Monoclinic BaSrCa2O8 from first principles

This crystal was built from SrCaO4 (C2/m) by replacing 50% of the Sr by Ba in an ordered pattern.

Our DFT code relaxed the cell in r2SCAN, with our DFT code's soft PAW datasets, plane waves to 500 eV, Gaussian smearing of 0.02 eV. That geometry also served for G0W0@r2SCAN (VASP). A copy was also relaxed with PBEsol (our DFT code).

Computing times, on virtual CPUs of a shared AMD EPYC server
Method | k-points | One run
r2SCAN (our DFT code) | 6×5×6 | 89 s on 1 CPU
PBEsol (our DFT code) | 6×5×6 | 55 s on 1 CPU
MS1 (VASP) | 6×5×6 | not given
r2SCAN+D3(BJ) (our DFT code) | 6×5×6 | 47 s on 1 CPU
HSE06 (Quantum ESPRESSO) | 3×3×3 | not given
DD-PBE0+SOC (our DFT code) | 3×3×3 | 2.9 min on 2 CPUs
G0W0@r2SCAN (VASP) | 3×3×3 | not given
evGW0@r2SCAN (VASP) | 3×2×3 | not given
G0W0+BSE (VASP) | 5×4×5 | not given
One run is the wall time to compute the 12-atom cell from scratch, at fixed geometry with those k-points, plus any analysis of its bands, orbitals and charges, which differs between methods. One run of DD-PBE0+SOC (our DFT code) leaves out the run for its permittivity. The time of a method with +BSE in its name includes its semilocal bands and screening, but not the run whose gap it borrows.

A machine-learned potential finds that this structure, once disturbed, distorts and gains at least 31 meV per atom. The G0W0@r2SCAN k-mesh misses a band edge, which was reached by a step of 0.14 eV along the r2SCAN bands.

The crystal is monoclinic (C2/m). Its primitive cell in POSCAR format:
BaSrCa2O8
1.0
0 4.9567 0
-6.222 0 -0.0002
2.807 -2.4784 5.5357
O Ca Ba Sr
8 2 1 1
Direct
0.2556 0.1365 0.5111
0.7345 0.6182 0.4691
0.2655 0.3818 0.5309
0.7444 0.8635 0.4889
0.0496 0.6232 0.0992
0.5435 0.1302 0.0871
0.4565 0.8698 0.9129
0.9504 0.3768 0.9008
0.2504 0.7499 0.5008
0.7496 0.2501 0.4992
0 0 0
0.5 0.5 0

At 0 K, r2SCAN finds it unstable, with imaginary vibration at the zone centre (down to 179i cm⁻¹).

Method | Band gap (eV) | Formation energy (eV/atom) | Volume per atom (Å³) | Long-wavelength refractive index
r2SCAN | 2.99 | −2.057 | 14.23 | 1.81
G0W0@r2SCAN | 5.25 | n/a | n/a | n/a
PBEsol | 2.40 | −1.960 | 13.94 | 1.90

In r2SCAN the gap is indirect; the valence edge is mainly O p. The self-consistent evGW0@r2SCAN in the program VASP gives a band gap of 5.79 eV. Excitons were added by the Bethe-Salpeter equation (G0W0+BSE, in VASP), on r2SCAN bands moved rigidly to the gap of G0W0@r2SCAN. A supercell's folded zone can make an indirect gap and its exciton count as direct. In tests, such excitons' binding energies lay 10 to 90% above those of published calculations. The ions are held still. In a polar crystal their screening weakens the real binding, at times severalfold if it is well under 1 eV. The equation's k-mesh and limited bands can put its refractive index 5% off, or 10% near the absorption edge. Too narrow a borrowed gap puts the excitons too low by as much, and an index too high. In G0W0+BSE, the lowest direct exciton's binding energy is 2.23 eV, the lowest bright exciton's energy is 5.09 eV and the mean refractive index at 589 nm is 1.79. The binding energy counts from the smallest direct gap, and that exciton is dark or weak.